Relaxed structures: BaNi2Bi2O8

In BaNi2Bi2O8, a fraction x of the Ni atoms was replaced by Cu. Every composition used one cell of 13 atoms with 2 of these sites, and the atoms and the lattice relaxed.

BaNi2Bi2O8 (R-3), spin-polarized, relaxed in PBE (SIESTA):
{"group": "R-3", "cell": {"a": 5.109, "c": 29.492}, "sites": [["Ba", "3b", 0, 0, 0.5], ["Bi", "6c", 0, 0, 0.068], ["Ni", "6c", 0, 0, 0.3331], ["O", "6c", 0, 0, 0.1399], ["O", "18f", 0.0017, 0.405, 0.0384]]}

BaCu2Bi2O8 (R-3), unstable to distortion according to a learned potential, relaxed in PBE (SIESTA):
{"group": "R-3", "cell": {"a": 5.33, "c": 25.062}, "sites": [["Ba", "3b", 0, 0, 0.5], ["Bi", "6c", 0, 0, 0.0741], ["Cu", "6c", 0, 0, 0.3312], ["O", "6c", 0, 0, 0.156], ["O", "18f", 0.0089, 0.3889, 0.0465]]}
